Computed properties of RhPtCuAl3 (Pmm2)

RhPtCuAl3 was built from CoPtCuAl3 (Pmm2; itself made from Al2Cu by substitution) by replacing Co by Ni, then replacing Ni by Rh.

Structure relaxed by r2SCAN in the program VASP. Relaxed separately: PBEsol (VASP), the machine-learned potential PET-OMat-S and BEEF-vdW (VASP).

Computing times, on virtual CPUs of a shared Intel Xeon server
Method | k-points | One run
r2SCAN (VASP) | 9×9×7 | not given
r2SCAN (GPAW) | 9×9×7 | 2.8 min on 6 CPUs
PBEsol (VASP) | 9×9×7 | not given
BEEF-vdW (VASP) | 9×9×7 | not given
LAK (VASP) | 9×9×7 | not given
PET-OMat-S | n/a | under 1 s on 1 CPU
PBEsol+DMFT (w2dynamics) | 8×8×6 | not given
One run is the wall time to compute the 6-atom cell from scratch, at fixed geometry with those k-points, plus any analysis of its bands, orbitals and charges, which differs between methods. DMFT's k-points and times are for primitive cells, which can have fewer atoms, and one run covers its bands and all the iterations of its loop.

A machine-learned potential finds that this structure, once disturbed, distorts and gains at least 259 meV per atom. BEEF-vdW is a GGA with nonlocal correlation for dispersion forces, fitted with surface chemistry in mind. The density of states is a broadened average over interpolated bands, and can be 20% or more from the value at the Fermi level itself.

Method | Formation energy (eV/atom) | Volume per atom (Å³) | Density of states at E_F (states/eV per atom)
r2SCAN | −0.310 | 16.46 | 0.48
PBEsol | −0.256 | 16.31 | 0.52
PET-OMat-S | −0.292 | 16.79 | n/a
BEEF-vdW | −0.246 | 17.01 | 0.54

It has no band gap in r2SCAN. Dynamical mean-field theory (PBEsol+DMFT in w2dynamics; U = 4.5 eV and J = 0.67 eV on Rh d) describes the paramagnet at 600 K. Such results depend on U and J. The paramagnet is a Fermi liquid. It has a mass enhancement of 1.1 and no large unscreened d moment.

At 0 K, PET-OMat-S finds it unstable, with imaginary vibration at the zone centre (down to 144i cm⁻¹).

The crystal is orthorhombic (Pmm2). Its primitive cell in JSON:
{"lattice_angstrom": [[4.1056, 0.0, 0.0], [0.0, 4.2744, 0.0], [0.0, 0.0, 5.6287]], "species": ["Al", "Al", "Al", "Rh", "Cu", "Pt"], "fractional": [[0.5, 0.0, 0.2619], [0.0, 0.5, 0.261], [0.5, 0.0, 0.7493], [0.0, 0.5, 0.7129], [0.0, 0.0, 0.4949], [0.0, 0.0, 0.02]]}